Relaxed structures: AgCrO3F

The amount of N in AgCrO3F was varied, by putting it in place of one O atom (1-fold site) in cells of 24 and 12 atoms. In each cell the atoms and the lattice relaxed.

AgCrO3F (C2/m), relaxed in r2SCAN+D3(BJ):
{"group": "C2/m", "cell": {"a": 9.117, "b": 7.613, "c": 4.851, "beta": 96.55}, "sites": [["Ag", "4g", 0, 0.2332, 0], ["Cr", "4i", 0.2195, 0.5, 0.5908], ["F", "4i", 0.1973, 0.5, 0.2265], ["O", "4i", 0.109, 0, 0.2779], ["O", "8j", 0.1388, 0.3268, 0.6878]]}

N substituting for O (1-fold site) in AgCrO3F (C2/m), 8.33% N, spin-polarized, relaxed in r2SCAN+D3(BJ):
24
Lattice="4.0053 -3.7935 4.7746 4.0053 3.7935 4.7746 -5.1227 -3.7935 4.8856" pbc="T T T"
N 0.862 0 1.285
O 0.918 -2.473 3.348
F 2.431 0 3.691
Ag -0.594 -1.787 4.773
Ag 4.114 -2.121 4.922
Ag 4.114 2.121 4.922
F 1.018 -3.794 5.935
O 0.289 0 6.099
O -1.993 -2.429 6.308
O 2.562 -1.326 6.28
O 2.562 1.326 6.28
Cr 1.773 0 6.731
Cr -2.721 -3.794 6.799
Cr 5.686 0 7.615
Cr 1.041 -3.794 7.686
O 4.924 -1.321 8.122
O 0.264 -5.109 8.175
O 0.264 -2.478 8.175
O 2.551 -3.794 8.277
F 1.756 0 8.484
Ag 3.411 -2.007 9.547
F 0.455 -3.794 10.741
O 2.013 -1.365 11.082
O 2.079 -3.794 13.05

N substituting for O (1-fold site) in AgCrO3F (C2/m), 8.33% N, spin-polarized, relaxed in rVV10:
24
Lattice="4.1058 -3.8455 4.8671 4.1058 3.8455 4.8671 -5.1626 -3.8455 4.906" pbc="T T T"
N 0.925 0 1.277
O 0.923 -2.504 3.378
F 2.408 0 3.767
Ag -0.568 -1.797 4.84
Ag 4.22 -2.161 5.006
Ag 4.22 2.161 5.006
F 1.131 -3.846 6.011
O 0.351 0 6.195
O -1.942 -2.461 6.406
O 2.659 -1.346 6.369
O 2.659 1.346 6.369
Cr 1.861 0 6.828
Cr -2.705 -3.846 6.874
Cr 1.127 -3.846 7.787
Cr 5.816 0 7.754
O 5.029 -1.342 8.245
O 0.329 -5.181 8.27
O 0.329 -2.51 8.27
O 2.653 -3.846 8.408
F 1.845 0 8.607
Ag 3.538 -2.049 9.707
F 0.599 -3.846 10.874
O 2.164 -1.385 11.273
O 2.178 -3.846 13.254

N substituting for O (1-fold site) in AgCrO3F (C2/m), 16.7% N, spin-polarized, relaxed in r2SCAN+D3(BJ):
12
Lattice="0.6549 0 -4.8441 -4.6019 -3.7522 0.1332 -4.6019 3.7522 0.1332" pbc="T T T"
Ag -3.883 -2.059 -4.611
Ag -3.883 2.059 -4.611
F -2.517 0 -3.613
N -7.698 0 -3.377
O -5.442 -1.375 -3.239
O -5.442 1.375 -3.239
Cr -6.156 0 -2.758
Cr -2.389 0 -1.858
O -0.854 0 -1.363
O -3.136 -1.319 -1.331
O -3.136 1.319 -1.331
F -6.103 0 -0.979

N substituting for O (1-fold site) in AgCrO3F (C2/m), 16.7% N, spin-polarized, relaxed in rVV10:
12
Lattice="0.5957 0 -4.8927 -4.6533 -3.8175 0.0714 -4.6533 3.8175 0.0714" pbc="T T T"
Ag -3.983 -2.112 -4.72
Ag -3.983 2.112 -4.72
F -2.508 0 -3.712
N -7.811 0 -3.531
O -5.527 -1.395 -3.324
O -5.527 1.395 -3.324
Cr -6.27 0 -2.86
Cr -2.439 0 -1.929
O -3.218 -1.338 -1.421
O -0.899 0 -1.373
O -3.218 1.338 -1.421
F -6.287 0 -1.058
